Relaxed structures: Nb2O3

Films of Nb2O3 were cut with (001), (100) or (110) faces. Each has the bulk's composition, and bare surfaces. The in-plane lattice was held at the bulk's, and all atoms relaxed.

Nb2O3 (C2/c), relaxed in r2SCAN:
{"group": "C2/c", "cell": {"a": 9.343, "b": 5.236, "c": 5.179, "beta": 116.92}, "sites": [["Nb", "8f", 0.0833, 0.2096, 0.032], ["O", "4e", 0, 0.4497, 0.25], ["O", "8f", 0.1802, 0.1351, 0.7402]]}

The (001) surface of Nb2O3 (C2/c), 9.2 Å film, relaxed in r2SCAN:
20
Lattice="5.355 0.0221 0 -2.5788 4.5571 0 0 0 21.9378" pbc="T T F"
Nb 0.248 1.36 6.939
O 3.805 1.754 7.448
O -1.183 4.459 7.396
O 1.236 2.829 7.544
Nb 3.296 0.051 8.574
Nb 2.988 3.361 8.697
O 4.996 0.535 9.824
O 2.49 1.705 9.81
O -0.575 3.47 9.836
Nb 0.689 2.115 10.78
Nb 3.336 0.162 11.157
O 1.535 0.572 12.128
O -0.972 1.743 12.114
O 2.02 3.364 12.102
Nb -1.542 3.473 13.241
Nb 0.728 2.226 13.364
O 0.209 4.006 14.393
O 0.219 0.523 14.49
O 2.629 2.375 14.542
Nb 3.777 0.917 14.999

The (001) surface of Nb2O3 (C2/c), 9.2 Å film, relaxed in PBEsol:
20
Lattice="5.2966 0.0008 0 -2.5687 4.5394 0 0 0 21.9378" pbc="T T F"
Nb 0.257 1.344 6.953
O -1.162 4.425 7.37
O 3.765 1.73 7.453
O 1.233 2.816 7.556
Nb 3.258 0.041 8.573
Nb 2.963 3.333 8.701
O 4.94 0.51 9.822
O 2.463 1.677 9.805
O -0.581 3.456 9.857
Nb 0.679 2.094 10.776
Nb 3.293 0.154 11.162
O 1.508 0.57 12.132
O -0.968 1.737 12.116
O 1.984 3.331 12.081
Nb -1.56 3.454 13.237
Nb 0.713 2.206 13.365
O 0.17 3.971 14.382
O 0.207 0.517 14.485
O 2.564 2.362 14.568
Nb 3.715 0.904 14.985

The (100) surface of Nb2O3 (C2/c), 8.2 Å film, relaxed in r2SCAN:
20
Lattice="5.2362 0 0 0 5.1788 0 0 0 20.0702" pbc="T T F"
O 3.295 2.557 6.468
O 1.941 5.146 6.468
Nb 3.635 0.722 7.263
Nb 1.601 3.311 7.263
O 0.276 1.833 7.911
O 4.96 4.422 7.911
Nb 1.504 0.342 8.639
Nb 3.732 2.932 8.639
O 3.336 1.005 9.453
O 1.9 3.594 9.453
O 0.718 0.53 10.617
O 4.518 3.12 10.617
Nb 4.122 1.193 11.432
Nb 1.114 3.782 11.432
O 2.342 2.291 12.159
O 2.894 4.881 12.159
Nb 1.017 0.813 12.807
Nb 4.219 3.403 12.807
O 4.559 1.568 13.602
O 0.677 4.157 13.602

The (100) surface of Nb2O3 (C2/c), 8.2 Å film, relaxed in PBEsol:
20
Lattice="5.2158 0 0 0 5.1724 0 0 0 20.0702" pbc="T T F"
O 3.283 2.54 6.51
O 1.933 5.126 6.51
Nb 3.625 0.703 7.298
Nb 1.59 3.289 7.298
O 0.269 1.819 7.93
O 4.947 4.406 7.93
Nb 1.491 0.334 8.654
Nb 3.725 2.921 8.654
O 3.323 0.991 9.451
O 1.893 3.577 9.451
O 0.715 0.542 10.619
O 4.501 3.129 10.619
Nb 4.099 1.199 11.417
Nb 1.117 3.785 11.417
O 2.339 2.3 12.14
O 2.877 4.886 12.14
Nb 1.018 0.83 12.772
Nb 4.198 3.416 12.772
O 4.541 1.579 13.56
O 0.675 4.165 13.56

The (110) surface of Nb2O3 (C2/c), 8.8 Å film, relaxed in r2SCAN:
20
Lattice="5.1788 -0.0194 0 -2.096 4.9277 0 0 0 21.3813" pbc="T T F"
O 1.835 3.228 6.522
O -0.047 1.279 7.163
Nb 3.295 2.16 7.281
Nb 0.517 3.3 7.915
O 2.634 0.465 8.243
O -1.546 3.766 8.645
Nb 0.635 0.907 9.005
Nb 2.9 2.07 9.787
O 0.983 2.96 9.885
O 4.393 0.836 10.479
O 1.804 0.522 10.902
O 3.118 3.327 11.497
Nb 1.201 4.216 11.594
Nb 0.383 0.471 12.377
O 0.468 2.54 12.736
O 3.563 0.894 13.138
Nb 3.584 2.986 13.466
Nb 0.806 4.126 14.1
O 1.065 0.099 14.218
O 2.266 3.058 14.859

The (110) surface of Nb2O3 (C2/c), 8.8 Å film, relaxed in PBEsol:
20
Lattice="5.1724 -0.0001 0 -2.0752 4.8732 0 0 0 21.3813" pbc="T T F"
O 1.852 3.223 6.529
O -0.035 1.289 7.177
Nb 3.302 2.176 7.301
Nb 0.532 3.289 7.918
O 2.641 0.49 8.274
O -1.542 3.724 8.662
Nb 0.635 0.905 9.018
Nb 2.903 2.067 9.806
O 0.975 2.924 9.886
O 4.393 0.847 10.49
O 1.801 0.521 10.891
O 3.144 3.317 11.495
Nb 1.216 4.175 11.575
Nb 0.387 0.463 12.363
O 0.488 2.518 12.719
O 3.554 0.879 13.108
Nb 3.587 2.953 13.464
Nb 0.818 4.066 14.08
O 1.057 0.079 14.204
O 2.267 3.019 14.853
